Tetragonal KAgIn2S4 from first principles

This crystal was built from AgInSe2 (I-42d) by replacing 50% of the Ag by K in an ordered pattern, then replacing Se by S.

How was it computed?
The geometry is from PBE (Quantum ESPRESSO, 80 Ry cutoff) under symmetry constraints. Single-point runs followed with LDA (VASP).

Computing times, on virtual CPUs of a shared Intel Xeon (Granite Rapids) server
Method | k-points | One run
PBE (Quantum ESPRESSO) | 4×4×4 | 3.6 min on 4 CPUs
LDA (VASP) | 4×4×4 | not given
One run is the wall time to compute the 8-atom cell from scratch, at fixed geometry with those k-points, plus any analysis of its bands, orbitals and charges, which differs between methods.

The formation energy's elemental references include the S8 molecule.

Where are the atoms?
{"space_group": "I-4 (No. 82)", "abc_angstrom": [6.529, 6.529, 10.51], "angles": [90, 90, 90], "sites": [["S", "8g", 0.2236, 0.2071, 0.3576], ["K", "2a", 0, 0, 0], ["Ag", "2c", 0, 0.5, 0.25], ["In", "2d", 0.5, 0, 0.25], ["In", "2b", 0, 0, 0.5]]}

K has 4 S at 3.03 Å; In has 4 S at 2.49 to 2.52 Å; Ag has 4 S at 2.66 Å.

What does the calculation predict?
Band gap (eV): PBE gives 0.92, LDA gives 0.74
Formation energy (eV/atom): PBE gives −0.642
Volume per atom (Å³): PBE gives 28.00
Harmonic-mean electron mass (m_e): LDA gives 0.153
Harmonic-mean hole mass (m_e): LDA gives 2.34

In PBE the gap is indirect; the valence edge is mainly S p and Ag d; the conduction edge is mainly In s, S s and Ag s. r2SCAN in our DFT code has no result, as it relaxes the parent to another structure. The machine-learned potential PET-MAD-S 1.6 has no result, as it relaxes the parent to another structure.